Crystal record: Ir2As5O12 (C2/m)

This crystal was built from Ir2Bi5O12 (C2/m) by replacing Bi by As.

PBEsol: plane-wave DFT (VASP), gave the structure
r2SCAN: meta-GGA DFT (GPAW), at the PBEsol geometry

Computing times, on virtual CPUs of a shared AMD EPYC server
Method | k-points | One run
PBEsol (VASP) | 6×6×4 | not given
MS1 (VASP) | 6×6×4 | not given
r2SCAN (GPAW) | 6×6×4 | 20 min on 8 CPUs
One run is the wall time to compute the 19-atom cell from scratch, at fixed geometry with those k-points, plus any analysis of its bands, orbitals and charges, which differs between methods.

The cell's proportions changed by 23% as it relaxed. A machine-learned potential finds that this structure, once disturbed, distorts and gains at least 80 meV per atom. PBEsol often misses the gap of magnetic compounds like this one. The density of states is a broadened average over interpolated bands, and can be 20% or more from the value at the Fermi level itself. The spins were started parallel, and another order may lie lower.

The crystal is monoclinic (C2/m). Its primitive cell in POSCAR format:
Ir2As5O12
1.0
-2.204 -2.8019 -6.297
-2.204 2.8019 -6.297
6.7218 0 0.6605
O Ir As
12 2 5
Direct
0.0178 0.0178 0.3201
0.9822 0.9822 0.6799
0.4826 0.4826 0.7073
0.5174 0.5174 0.2927
0.8863 0.3669 0.1099
0.1137 0.6331 0.8901
0.6331 0.1137 0.8901
0.3669 0.8863 0.1099
0.9011 0.4281 0.6589
0.0989 0.5719 0.3411
0.5719 0.0989 0.3411
0.4281 0.9011 0.6589
0.738 0.262 0.5
0.262 0.738 0.5
0 0 0
0.266 0.266 0.1477
0.734 0.734 0.8523
0.3342 0.3342 0.7026
0.6658 0.6658 0.2974

Formation energy (eV/atom): PBEsol gives −0.908
Spin moment per atom (μB): PBEsol gives 0.03, r2SCAN gives 0.06
Volume per atom (Å³): PBEsol gives 12.05
Density of states within 0.4 eV of E_F (states/eV per atom): PBEsol gives 0.37, r2SCAN gives 0.31

It has no band gap in PBEsol, and the states at the Fermi level are mainly Ir d and O p. The machine-learned potential SevenNet-0 has no result, as it relaxes the crystal to another structure.